Relaxed structures: Hf2TiS2Se4

In Hf2TiS2Se4, a fraction x of the Hf atoms was replaced by Zr. Every composition used one cell of 9 atoms with 2 of these sites, and the atoms and the lattice relaxed.

Hf2TiS2Se4 (C2/m), relaxed in r2SCAN+D3(BJ) (our DFT code):
{"group": "C2/m", "cell": {"a": 18.952, "b": 3.648, "c": 6.05, "beta": 90.15}, "sites": [["Hf", "4i", 0.1674, 0.5, 0.9972], ["S", "4i", 0.2218, 0, 0.7631], ["Se", "4i", 0.0524, 0.5, 0.7498], ["Se", "4i", 0.1083, 0, 0.257], ["Ti", "2a", 0, 0, 0]]}

Hf2TiS2Se4 (C2/m), relaxed in optPBE-vdW (VASP):
{"group": "C2/m", "cell": {"a": 19.115, "b": 3.679, "c": 6.205, "beta": 90.18}, "sites": [["Hf", "4i", 0.1674, 0.5, 0.9969], ["S", "4i", 0.2217, 0, 0.7669], ["Se", "4i", 0.0526, 0.5, 0.7519], ["Se", "4i", 0.1085, 0, 0.2545], ["Ti", "2a", 0, 0, 0]]}

Hf2TiS2Se4 (C2/m), relaxed in rev-vdW-DF2 (CP2K):
{"group": "C2/m", "cell": {"a": 18.94, "b": 3.646, "c": 6.056, "beta": 90.25}, "sites": [["Hf", "4i", 0.1676, 0.5, 0.9971], ["S", "4i", 0.2217, 0, 0.7612], ["Se", "4i", 0.0526, 0.5, 0.7455], ["Se", "4i", 0.1088, 0, 0.2612], ["Ti", "2a", 0, 0, 0]]}

HfZrTiS2Se4 (Cm), relaxed in rVV10 (our DFT code):
{"group": "Cm", "cell": {"a": 19.229, "b": 3.702, "c": 6.039, "beta": 90.14}, "sites": [["Hf", "2a", 0.3322, 0, 0.0043], ["S", "2a", 0.2231, 0, 0.7582], ["S", "2a", 0.2793, 0.5, 0.2414], ["Se", "2a", 0.0518, 0.5, 0.7437], ["Se", "2a", 0.1077, 0, 0.2634], ["Se", "2a", 0.3919, 0.5, 0.7388], ["Se", "2a", 0.4479, 0, 0.2548], ["Ti", "2a", 0.4994, 0.5, 0.9999], ["Zr", "2a", 0.1669, 0.5, 0.9956]]}

HfZrTiS2Se4 (Cm), relaxed in optPBE-vdW (VASP):
{"group": "Cm", "cell": {"a": 19.177, "b": 3.691, "c": 6.197, "beta": 90.15}, "sites": [["Hf", "2a", 0.1678, 0.5, 0.9959], ["S", "2a", 0.2206, 0, 0.7656], ["S", "2a", 0.2768, 0.5, 0.2349], ["Se", "2a", 0.0522, 0.5, 0.7522], ["Se", "2a", 0.1083, 0, 0.2538], ["Se", "2a", 0.3923, 0.5, 0.7439], ["Se", "2a", 0.4482, 0, 0.2495], ["Ti", "2a", 0.0007, 0, 0.0002], ["Zr", "2a", 0.3332, 0, 0.004]]}

HfZrTiS2Se4 (Cm), relaxed in rev-vdW-DF2 (CP2K):
{"group": "Cm", "cell": {"a": 19.011, "b": 3.661, "c": 6.042, "beta": 90.16}, "sites": [["Hf", "2a", 0.1679, 0.5, 0.9956], ["S", "2a", 0.2205, 0, 0.7591], ["S", "2a", 0.2765, 0.5, 0.2419], ["Se", "2a", 0.0523, 0.5, 0.7455], ["Se", "2a", 0.1085, 0, 0.2603], ["Se", "2a", 0.3922, 0.5, 0.7363], ["Se", "2a", 0.4483, 0, 0.2566], ["Ti", "2a", 0.0007, 0, 0.0003], ["Zr", "2a", 0.3331, 0, 0.0042]]}

Zr2TiS2Se4 (C2/m), relaxed in optPBE-vdW (VASP):
{"group": "C2/m", "cell": {"a": 19.238, "b": 3.704, "c": 6.187, "beta": 90.12}, "sites": [["S", "4i", 0.2221, 0, 0.7638], ["Se", "4i", 0.0515, 0.5, 0.7509], ["Se", "4i", 0.1075, 0, 0.2554], ["Ti", "2a", 0, 0, 0], ["Zr", "4i", 0.1672, 0.5, 0.9951]]}

Zr2TiS2Se4 (C2/m), relaxed in rev-vdW-DF2 (CP2K):
{"group": "C2/m", "cell": {"a": 19.079, "b": 3.675, "c": 6.03, "beta": 90.15}, "sites": [["S", "4i", 0.2221, 0, 0.7561], ["Se", "4i", 0.0513, 0.5, 0.7439], ["Se", "4i", 0.1076, 0, 0.263], ["Ti", "2a", 0, 0, 0], ["Zr", "4i", 0.1672, 0.5, 0.9951]]}
